Relaxed structures: HfZr2O6

Hydrostatic pressure was applied to HfZr2O6. The atoms and the lattice relaxed at each pressure.

HfZr2O6 (I4/mmm), at 1.5 GPa, relaxed in PBE (Quantum ESPRESSO):
{"group": "I4/mmm", "cell": {"a": 3.604, "c": 15.291}, "sites": [["Hf", "2a", 0, 0, 0], ["O", "4d", 0, 0.5, 0.25], ["O", "8g", 0, 0.5, 0.0826], ["Zr", "4e", 0, 0, 0.3336]]}

HfZr2O6 (I4/mmm), at 3 GPa, relaxed in PBE (Quantum ESPRESSO):
{"group": "I4/mmm", "cell": {"a": 3.597, "c": 15.26}, "sites": [["Hf", "2a", 0, 0, 0], ["O", "4d", 0, 0.5, 0.25], ["O", "8g", 0, 0.5, 0.0826], ["Zr", "4e", 0, 0, 0.3336]]}

HfZr2O6 (I4/mmm), at 6 GPa, relaxed in PBE (Quantum ESPRESSO):
{"group": "I4/mmm", "cell": {"a": 3.583, "c": 15.202}, "sites": [["Hf", "2a", 0, 0, 0], ["O", "4d", 0, 0.5, 0.25], ["O", "8g", 0, 0.5, 0.0826], ["Zr", "4e", 0, 0, 0.3336]]}
